Relaxed structures: BaSrTiS4

In BaSrTiS4, every Ti atom was replaced by Zr, Sn or Hf. Each began in the structure of BaSrTiS4, and the atoms and the lattice relaxed within its symmetry.

BaSrTiS4 (P21/m), relaxed in PBEsol (VASP):
{"group": "P2_1/m", "cell": {"a": 6.744, "b": 6.611, "c": 8.6, "beta": 108.5}, "sites": [["Ba", "2e", 0.2228, 0.75, 0.4297], ["S", "2e", 0.0801, 0.25, 0.3607], ["S", "2e", 0.0983, 0.25, 0.9276], ["S", "4f", 0.4954, 0.0083, 0.7475], ["Sr", "2e", 0.2801, 0.75, 0.9516], ["Ti", "2e", 0.2795, 0.25, 0.1941]]}

BaSrZrS4 (P21/m), unstable to distortion according to a learned potential, relaxed in PBEsol (VASP):
{"group": "P2_1/m", "cell": {"a": 7.059, "b": 6.812, "c": 8.578, "beta": 107.96}, "sites": [["Ba", "2e", 0.2417, 0.75, 0.4401], ["S", "2e", 0.0584, 0.25, 0.9067], ["S", "2e", 0.0644, 0.25, 0.369], ["S", "4f", 0.496, 0.5097, 0.2438], ["Sr", "2e", 0.2864, 0.75, 0.9463], ["Zr", "2e", 0.2573, 0.25, 0.1849]]}

BaSrSnS4 (P21/m), relaxed in PBEsol (VASP):
{"group": "P2_1/m", "cell": {"a": 6.977, "b": 6.833, "c": 8.469, "beta": 107.73}, "sites": [["Ba", "2e", 0.2444, 0.75, 0.4382], ["S", "2e", 0.0637, 0.25, 0.9063], ["S", "2e", 0.0739, 0.25, 0.3759], ["S", "4f", 0.4973, 0.0133, 0.755], ["Sn", "2e", 0.266, 0.25, 0.1872], ["Sr", "2e", 0.2752, 0.75, 0.9423]]}

BaSrSnS4 (P21/m), relaxed in r2SCAN (VASP):
{"group": "P2_1/m", "cell": {"a": 7.067, "b": 6.974, "c": 8.58, "beta": 107.69}, "sites": [["Ba", "2e", 0.2419, 0.75, 0.4372], ["S", "2e", 0.0653, 0.25, 0.91], ["S", "2e", 0.0722, 0.25, 0.3711], ["S", "4f", 0.4975, 0.5088, 0.2437], ["Sn", "2e", 0.2648, 0.25, 0.1869], ["Sr", "2e", 0.2775, 0.75, 0.9441]]}

BaSrHfS4 (P21/m), unstable to distortion according to a learned potential, relaxed in PBEsol (VASP):
{"group": "P2_1/m", "cell": {"a": 7.011, "b": 6.808, "c": 8.576, "beta": 108.02}, "sites": [["Ba", "2e", 0.2387, 0.75, 0.4382], ["Hf", "2e", 0.261, 0.25, 0.1864], ["S", "2e", 0.065, 0.25, 0.9096], ["S", "2e", 0.067, 0.25, 0.3679], ["S", "4f", 0.4962, 0.5093, 0.2449], ["Sr", "2e", 0.2851, 0.75, 0.9473]]}

BaSrZrS4 (P21/m), held on the lattice of BaSrTiS4, relaxed in HSE06 (VASP):
{"group": "P2_1/m", "cell": {"a": 6.872, "b": 6.787, "c": 8.641, "beta": 108.24}, "sites": [["Ba", "2e", 0.2371, 0.75, 0.4372], ["S", "2e", 0.0673, 0.25, 0.9093], ["S", "2e", 0.0681, 0.25, 0.3694], ["S", "4f", 0.4939, 0.0107, 0.7532], ["Sr", "2e", 0.2871, 0.75, 0.9492], ["Zr", "2e", 0.2642, 0.25, 0.1875]]}

BaSrZrS4 (P21/m), held on the lattice of BaSrTiS4, relaxed in PBEsol (VASP):
{"group": "P2_1/m", "cell": {"a": 6.744, "b": 6.611, "c": 8.6, "beta": 108.5}, "sites": [["Ba", "2e", 0.2375, 0.75, 0.4372], ["S", "2e", 0.0704, 0.25, 0.9071], ["S", "2e", 0.0732, 0.25, 0.3743], ["S", "4f", 0.4849, 0.0157, 0.7509], ["Sr", "2e", 0.2849, 0.75, 0.9483], ["Zr", "2e", 0.2679, 0.25, 0.1886]]}
